ZrSn2HfO8 (I-4)

This crystal was modelled from Zr3GeO8 (I-42m) by replacing 66.7% of the Zr by Sn in an ordered pattern, then replacing Ge by Hf.

How was it computed?
VASP relaxed the cell in PBE, with PBE PAW potentials (O, Zr_sv, Sn_d, Hf_pv), a 520 eV cutoff, Gaussian smearing of 0.02 eV. That geometry also served for the hybrid HSE06@PBE (GPAW). A copy was also relaxed with the machine-learned potential SevenNet-0.

Computing times, on virtual CPUs of a shared server
Method | k-points | One run
PBE (VASP) | 7×7×7 | not given
rSCAN (GPAW) | 7×7×7 | 24 min on 8 CPUs
HSE06@PBE (GPAW) | 4×4×4 | 16 min on 8 CPUs
SevenNet-0 | n/a | under 1 s on 1 CPU
One run is the wall time to compute the 12-atom cell from scratch, at fixed geometry with those k-points, plus any analysis of its bands, orbitals and charges, which differs between methods.

A machine-learned potential finds that this structure, once disturbed, distorts and gains at least 14 meV per atom.

Where are the atoms?
The crystal is tetragonal (I-4). Its primitive cell in extended XYZ format, in Å:
12
Lattice="-2.5607 -2.5607 5.3493 2.5607 2.5607 5.3493 -2.5607 2.5607 -5.3493" pbc="T T T"
O 1.393 1.502 3.66
O -1.059 1.168 1.69
O -1.502 1.393 7.039
O -3.953 1.059 -1.689
O -3.638 1.176 0.973
O -1.384 1.077 4.376
O -1.176 1.483 -0.973
O 1.077 1.384 6.323
Hf 0 0 0
Sn 0 0 5.349
Sn 0 2.561 2.675
Zr -2.561 0 2.675

What is known of its stability?
At 0 K, SevenNet-0 finds it unstable, with imaginary vibration at the zone centre (down to 27i cm⁻¹).

What does the calculation predict?
Method | Band gap (eV) | Formation energy (eV/atom) | Volume per atom (Å³) | Harmonic-mean electron mass (m_e)
PBE | 2.96 | −2.495 | 11.69 | 0.419
HSE06@PBE | 4.61 | n/a | n/a | n/a
SevenNet-0 | n/a | −2.508 | 11.78 | n/a

In PBE the gap is nearly direct; the valence edge is mainly O p; the conduction edge is mainly Sn s, O p and O s.